Crystal record: Sr3SeTeS (C2/m)

Sr3SeTeS was derived from Sr3SeTe2 (P-3m1) by replacing 50% of the Te by S in an ordered pattern.

The geometry is from HSE06 (our DFT code, 420 eV cutoff) under symmetry constraints. Single-point runs followed with G0W0@r2SCAN (VASP). Values from r2SCAN (our DFT code) follow a separate relaxation.

Computing times, on virtual CPUs of a shared AMD EPYC server
Method | k-points | One run
HSE06 (our DFT code) | 6×6×6 | 73 s on 16 CPUs
r2SCAN (our DFT code) | 6×6×6 | 2.5 min on 2 CPUs
MS1 (VASP) | 6×6×6 | not given
r2SCAN+SOC (our DFT code) | 6×6×6 | 4 min on 8 CPUs
DD-PBE0 (VASP) | 3×3×3 | not given
G0W0@r2SCAN (VASP) | 3×3×3 | not given
evGW@r2SCAN (VASP) | 2×2×2 | not given
One run is the wall time to compute the 12-atom cell from scratch, at fixed geometry with those k-points, plus any analysis of its bands, orbitals and charges, which differs between methods. One run of DD-PBE0 (VASP) leaves out the run for its permittivity.

The G0W0@r2SCAN k-mesh misses a band edge, which was reached by a step of 0.09 eV along the r2SCAN bands. Spin-orbit coupling is left out of the properties listed below, though the crystal holds Te. The formation energy's elemental references include the S8 molecule.

The crystal is monoclinic (C2/m). Its primitive cell in extended XYZ format, in Å:
12
Lattice="-4.4799 0 0 0 7.8092 0.0009 -2.2399 -3.9058 -10.9491" pbc="T T T"
Se -2.24 3.949 -5.388
Se -4.48 -0.045 -5.56
Sr 0 0 0
Sr -2.24 3.905 0
Sr -2.24 -1.464 -7.363
Sr -4.48 2.763 -7.167
Sr -4.48 5.368 -3.585
Sr -2.24 1.141 -3.781
S -2.24 6.535 -1.817
S -4.48 -2.631 -9.131
Te -4.48 2.586 -1.906
Te -2.24 1.317 -9.042

Property | HSE06 | G0W0@r2SCAN | r2SCAN
Band gap (eV) | 2.74 | 3.28 | 2.36
Formation energy (eV/atom) | −2.136 | n/a | −2.255
Volume per atom (Å³) | 31.92 | n/a | 32.03
Harmonic-mean hole mass (m_e) | 0.43 | n/a | 0.46

In HSE06 the gap is indirect. evGW@r2SCAN tends to overestimate gaps. The self-consistent evGW@r2SCAN in the program VASP gives a band gap of 3.58 eV.

At 0 K, the machine-learned potential PET-OMAD-S finds no imaginary vibration in a supercell of 24 atoms. Its HSE06 energy of mixing from Sr3SeTe2 and Sr3SeS2 in the P-3m1 structure is +39 meV/atom.